Relaxed structures: Ca2Au3InAl4

In Ca2Au3InAl4, one In atom in 4 was replaced by Ge, Cd or Hg. All runs used one cell of 40 atoms, in which the atoms and the lattice relaxed.

Ca2Au3InAl4 (P-4m2), relaxed in r2SCAN+SOC:
{"group": "P-4m2", "cell": {"a": 4.344, "c": 10.922}, "sites": [["Al", "1c", 0.5, 0.5, 0.5], ["Al", "1d", 0, 0, 0.5], ["Al", "2g", 0, 0.5, 0.1471], ["Au", "1a", 0, 0, 0], ["Au", "2g", 0, 0.5, 0.3733], ["Ca", "2g", 0, 0.5, 0.7436], ["In", "1b", 0.5, 0.5, 0]]}

Ca2Au3InAl4 (P-4m2), relaxed in HSE06:
{"group": "P-4m2", "cell": {"a": 4.366, "c": 10.979}, "sites": [["Al", "1c", 0.5, 0.5, 0.5], ["Al", "1d", 0, 0, 0.5], ["Al", "2g", 0, 0.5, 0.1473], ["Au", "1a", 0, 0, 0], ["Au", "2g", 0, 0.5, 0.3736], ["Ca", "2g", 0, 0.5, 0.7438], ["In", "1b", 0.5, 0.5, 0]]}

Ca2Au3InAl4 (P-4m2), relaxed in HSE03:
{"group": "P-4m2", "cell": {"a": 4.371, "c": 10.981}, "sites": [["Al", "1c", 0.5, 0.5, 0.5], ["Al", "1d", 0, 0, 0.5], ["Al", "2g", 0, 0.5, 0.1472], ["Au", "1a", 0, 0, 0], ["Au", "2g", 0, 0.5, 0.3736], ["Ca", "2g", 0, 0.5, 0.744], ["In", "1b", 0.5, 0.5, 0]]}

Ge substituting for In in Ca2Au3InAl4 (P-4m2), 1 in 4, relaxed in r2SCAN:
{"group": "I-4m2", "cell": {"a": 8.688, "c": 21.794}, "sites": [["Al", "2c", 0, 0.5, 0.25], ["Al", "2d", 0, 0.5, 0.75], ["Al", "4e", 0, 0, 0.2479], ["Al", "8h", 0.2467, 0.2533, 0.75], ["Al", "8i", 0, 0.2403, 0.931], ["Al", "8i", 0, 0.2495, 0.425], ["Au", "8g", 0.245, 0.245, 0.5], ["Au", "8i", 0, 0.2479, 0.3117], ["Au", "8i", 0, 0.2505, 0.8167], ["Ca", "8i", 0, 0.2509, 0.128], ["Ca", "8i", 0, 0.2529, 0.6275], ["Ge", "2a", 0, 0, 0], ["In", "2b", 0, 0, 0.5], ["In", "4f", 0, 0.5, 0.0013]]}

Ge substituting for In in Ca2Au3InAl4 (P-4m2), 1 in 4, relaxed in PBEsol:
{"group": "I-4m2", "cell": {"a": 8.629, "c": 21.766}, "sites": [["Al", "2c", 0, 0.5, 0.25], ["Al", "2d", 0, 0.5, 0.75], ["Al", "4e", 0, 0, 0.248], ["Al", "8h", 0.2469, 0.2531, 0.75], ["Al", "8i", 0, 0.2404, 0.9305], ["Al", "8i", 0, 0.2496, 0.4252], ["Au", "8g", 0.246, 0.246, 0.5], ["Au", "8i", 0, 0.248, 0.3122], ["Au", "8i", 0, 0.2506, 0.8167], ["Ca", "8i", 0, 0.251, 0.1278], ["Ca", "8i", 0, 0.2526, 0.6274], ["Ge", "2a", 0, 0, 0], ["In", "2b", 0, 0, 0.5], ["In", "4f", 0, 0.5, 0.0009]]}

Ge substituting for In in Ca2Au3InAl4 (P-4m2), 1 in 4, relaxed in r2SCAN+SOC:
{"group": "I-4m2", "cell": {"a": 8.665, "c": 21.767}, "sites": [["Al", "2c", 0, 0.5, 0.25], ["Al", "2d", 0, 0.5, 0.75], ["Al", "4e", 0, 0, 0.2479], ["Al", "8h", 0.2468, 0.2532, 0.75], ["Al", "8i", 0, 0.2404, 0.9307], ["Al", "8i", 0, 0.2495, 0.4249], ["Au", "8g", 0.2452, 0.2452, 0.5], ["Au", "8i", 0, 0.248, 0.3118], ["Au", "8i", 0, 0.2505, 0.8166], ["Ca", "8i", 0, 0.2507, 0.128], ["Ca", "8i", 0, 0.253, 0.6276], ["Ge", "2a", 0, 0, 0], ["In", "2b", 0, 0, 0.5], ["In", "4f", 0, 0.5, 0.0012]]}

Ge substituting for In in Ca2Au3InAl4 (P-4m2), 1 in 4, relaxed in HSE06:
{"group": "I-4m2", "cell": {"a": 8.704, "c": 21.891}, "sites": [["Al", "2c", 0, 0.5, 0.25], ["Al", "2d", 0, 0.5, 0.75], ["Al", "4e", 0, 0, 0.2478], ["Al", "8h", 0.2464, 0.2536, 0.75], ["Al", "8i", 0, 0.2399, 0.9308], ["Al", "8i", 0, 0.2496, 0.4248], ["Au", "8g", 0.2452, 0.2452, 0.5], ["Au", "8i", 0, 0.2477, 0.3115], ["Au", "8i", 0, 0.2507, 0.8167], ["Ca", "8i", 0, 0.2511, 0.128], ["Ca", "8i", 0, 0.2527, 0.6275], ["Ge", "2a", 0, 0, 0], ["In", "2b", 0, 0, 0.5], ["In", "4f", 0, 0.5, 0.0013]]}

Ge substituting for In in Ca2Au3InAl4 (P-4m2), 1 in 4, relaxed in HSE03:
{"group": "I-4m2", "cell": {"a": 8.71, "c": 21.914}, "sites": [["Al", "2c", 0, 0.5, 0.25], ["Al", "2d", 0, 0.5, 0.75], ["Al", "4e", 0, 0, 0.2478], ["Al", "8h", 0.2464, 0.2536, 0.75], ["Al", "8i", 0, 0.2399, 0.9308], ["Al", "8i", 0, 0.2495, 0.4248], ["Au", "8g", 0.2452, 0.2452, 0.5], ["Au", "8i", 0, 0.2477, 0.3116], ["Au", "8i", 0, 0.2506, 0.8167], ["Ca", "8i", 0, 0.2511, 0.128], ["Ca", "8i", 0, 0.2527, 0.6275], ["Ge", "2a", 0, 0, 0], ["In", "2b", 0, 0, 0.5], ["In", "4f", 0, 0.5, 0.0013]]}

Cd substituting for In in Ca2Au3InAl4 (P-4m2), 1 in 4, relaxed in r2SCAN:
{"group": "I-4m2", "cell": {"a": 8.707, "c": 21.848}, "sites": [["Al", "2c", 0, 0.5, 0.25], ["Al", "2d", 0, 0.5, 0.75], ["Al", "4e", 0, 0, 0.2501], ["Al", "8h", 0.2499, 0.2501, 0.75], ["Al", "8i", 0, 0.2463, 0.9273], ["Al", "8i", 0, 0.2503, 0.4269], ["Au", "8g", 0.2487, 0.2487, 0], ["Au", "8i", 0, 0.25, 0.3135], ["Au", "8i", 0, 0.2501, 0.8137], ["Ca", "8i", 0, 0.2506, 0.1279], ["Ca", "8i", 0, 0.2507, 0.6276], ["Cd", "2a", 0, 0, 0], ["In", "2b", 0, 0, 0.5], ["In", "4f", 0, 0.5, 0.5008]]}

Cd substituting for In in Ca2Au3InAl4 (P-4m2), 1 in 4, relaxed in PBEsol:
{"group": "I-4m2", "cell": {"a": 8.645, "c": 21.819}, "sites": [["Al", "2c", 0, 0.5, 0.25], ["Al", "2d", 0, 0.5, 0.75], ["Al", "4e", 0, 0, 0.25], ["Al", "8h", 0.2498, 0.2502, 0.75], ["Al", "8i", 0, 0.2454, 0.9275], ["Al", "8i", 0, 0.2505, 0.4269], ["Au", "8g", 0.2489, 0.2489, 0], ["Au", "8i", 0, 0.2499, 0.3138], ["Au", "8i", 0, 0.2502, 0.8141], ["Ca", "8i", 0, 0.2508, 0.1277], ["Ca", "8i", 0, 0.2508, 0.6274], ["Cd", "2a", 0, 0, 0], ["In", "2b", 0, 0, 0.5], ["In", "4f", 0, 0.5, 0.501]]}

Cd substituting for In in Ca2Au3InAl4 (P-4m2), 1 in 4, relaxed in r2SCAN+SOC:
{"group": "I-4m2", "cell": {"a": 8.676, "c": 21.844}, "sites": [["Al", "2c", 0, 0.5, 0.25], ["Al", "2d", 0, 0.5, 0.75], ["Al", "4e", 0, 0, 0.2501], ["Al", "8h", 0.2499, 0.2501, 0.75], ["Al", "8i", 0, 0.2463, 0.9272], ["Al", "8i", 0, 0.2503, 0.4267], ["Au", "8g", 0.2488, 0.2488, 0], ["Au", "8i", 0, 0.2499, 0.3135], ["Au", "8i", 0, 0.2501, 0.8137], ["Ca", "8i", 0, 0.2507, 0.1282], ["Ca", "8i", 0, 0.2507, 0.6279], ["Cd", "2a", 0, 0, 0], ["In", "2b", 0, 0, 0.5], ["In", "4f", 0, 0.5, 0.5008]]}

Cd substituting for In in Ca2Au3InAl4 (P-4m2), 1 in 4, relaxed in HSE06:
{"group": "I-4m2", "cell": {"a": 8.725, "c": 21.953}, "sites": [["Al", "2c", 0, 0.5, 0.25], ["Al", "2d", 0, 0.5, 0.75], ["Al", "4e", 0, 0, 0.2502], ["Al", "8h", 0.2499, 0.2501, 0.75], ["Al", "8i", 0, 0.2466, 0.927], ["Al", "8i", 0, 0.2502, 0.4267], ["Au", "8g", 0.2487, 0.2487, 0], ["Au", "8i", 0, 0.25, 0.3134], ["Au", "8i", 0, 0.2501, 0.8135], ["Ca", "8i", 0, 0.2505, 0.6276], ["Ca", "8i", 0, 0.2507, 0.1279], ["Cd", "2a", 0, 0, 0], ["In", "2b", 0, 0, 0.5], ["In", "4f", 0, 0.5, 0.5007]]}

Cd substituting for In in Ca2Au3InAl4 (P-4m2), 1 in 4, relaxed in HSE03:
{"group": "I-4m2", "cell": {"a": 8.73, "c": 21.977}, "sites": [["Al", "2c", 0, 0.5, 0.25], ["Al", "2d", 0, 0.5, 0.75], ["Al", "4e", 0, 0, 0.2502], ["Al", "8h", 0.2499, 0.2501, 0.75], ["Al", "8i", 0, 0.2465, 0.9271], ["Al", "8i", 0, 0.2503, 0.4267], ["Au", "8g", 0.2487, 0.2487, 0], ["Au", "8i", 0, 0.25, 0.3135], ["Au", "8i", 0, 0.2501, 0.8136], ["Ca", "8i", 0, 0.2505, 0.6276], ["Ca", "8i", 0, 0.2506, 0.1279], ["Cd", "2a", 0, 0, 0], ["In", "2b", 0, 0, 0.5], ["In", "4f", 0, 0.5, 0.5008]]}

Hg substituting for In in Ca2Au3InAl4 (P-4m2), 1 in 4, relaxed in r2SCAN:
{"group": "I-4m2", "cell": {"a": 8.733, "c": 21.729}, "sites": [["Al", "2c", 0, 0.5, 0.25], ["Al", "2d", 0, 0.5, 0.75], ["Al", "4e", 0, 0, 0.249], ["Al", "8h", 0.2485, 0.2515, 0.75], ["Al", "8i", 0, 0.2436, 0.9292], ["Al", "8i", 0, 0.2503, 0.4261], ["Au", "8g", 0.2458, 0.2458, 0.5], ["Au", "8i", 0, 0.2491, 0.3124], ["Au", "8i", 0, 0.2505, 0.8147], ["Ca", "8i", 0, 0.2503, 0.1274], ["Ca", "8i", 0, 0.2519, 0.6273], ["Hg", "2a", 0, 0, 0], ["In", "2b", 0, 0, 0.5], ["In", "4f", 0, 0.5, 0.5003]]}

Hg substituting for In in Ca2Au3InAl4 (P-4m2), 1 in 4, relaxed in PBEsol:
{"group": "I-4m2", "cell": {"a": 8.669, "c": 21.713}, "sites": [["Al", "2c", 0, 0.5, 0.25], ["Al", "2d", 0, 0.5, 0.75], ["Al", "4e", 0, 0, 0.2489], ["Al", "8h", 0.2485, 0.2515, 0.75], ["Al", "8i", 0, 0.2433, 0.9291], ["Al", "8i", 0, 0.2504, 0.4262], ["Au", "8g", 0.2462, 0.2462, 0.5], ["Au", "8i", 0, 0.249, 0.3128], ["Au", "8i", 0, 0.2507, 0.815], ["Ca", "8i", 0, 0.2506, 0.1274], ["Ca", "8i", 0, 0.2519, 0.6272], ["Hg", "2a", 0, 0, 0], ["In", "2b", 0, 0, 0.5], ["In", "4f", 0, 0.5, 0.5005]]}

Hg substituting for In in Ca2Au3InAl4 (P-4m2), 1 in 4, relaxed in r2SCAN+SOC:
{"group": "I-4m2", "cell": {"a": 8.702, "c": 21.716}, "sites": [["Al", "2c", 0, 0.5, 0.25], ["Al", "2d", 0, 0.5, 0.75], ["Al", "4e", 0, 0, 0.2489], ["Al", "8h", 0.2485, 0.2515, 0.75], ["Al", "8i", 0, 0.2431, 0.9292], ["Al", "8i", 0, 0.2503, 0.4259], ["Au", "8g", 0.2456, 0.2456, 0.5], ["Au", "8i", 0, 0.249, 0.3124], ["Au", "8i", 0, 0.2505, 0.8148], ["Ca", "8i", 0, 0.2503, 0.1276], ["Ca", "8i", 0, 0.2522, 0.6275], ["Hg", "2a", 0, 0, 0], ["In", "2b", 0, 0, 0.5], ["In", "4f", 0, 0.5, 0.5002]]}

Hg substituting for In in Ca2Au3InAl4 (P-4m2), 1 in 4, relaxed in HSE06:
{"group": "I-4m2", "cell": {"a": 8.735, "c": 21.892}, "sites": [["Al", "2c", 0, 0.5, 0.25], ["Al", "2d", 0, 0.5, 0.75], ["Al", "4e", 0, 0, 0.249], ["Al", "8h", 0.2485, 0.2515, 0.75], ["Al", "8i", 0, 0.2435, 0.9287], ["Al", "8i", 0, 0.2503, 0.4258], ["Au", "8g", 0.2462, 0.2462, 0.5], ["Au", "8i", 0, 0.2491, 0.3125], ["Au", "8i", 0, 0.2506, 0.8146], ["Ca", "8i", 0, 0.2504, 0.1277], ["Ca", "8i", 0, 0.2518, 0.6276], ["Hg", "2a", 0, 0, 0], ["In", "2b", 0, 0, 0.5], ["In", "4f", 0, 0.5, 0.5003]]}

Hg substituting for In in Ca2Au3InAl4 (P-4m2), 1 in 4, relaxed in HSE03:
{"group": "I-4m2", "cell": {"a": 8.744, "c": 21.901}, "sites": [["Al", "2c", 0, 0.5, 0.25], ["Al", "2d", 0, 0.5, 0.75], ["Al", "4e", 0, 0, 0.2491], ["Al", "8h", 0.2486, 0.2514, 0.75], ["Al", "8i", 0, 0.2435, 0.9288], ["Al", "8i", 0, 0.2503, 0.4259], ["Au", "8g", 0.2462, 0.2462, 0.5], ["Au", "8i", 0, 0.2491, 0.3125], ["Au", "8i", 0, 0.2506, 0.8146], ["Ca", "8i", 0, 0.2505, 0.1276], ["Ca", "8i", 0, 0.2518, 0.6275], ["Hg", "2a", 0, 0, 0], ["In", "2b", 0, 0, 0.5], ["In", "4f", 0, 0.5, 0.5003]]}
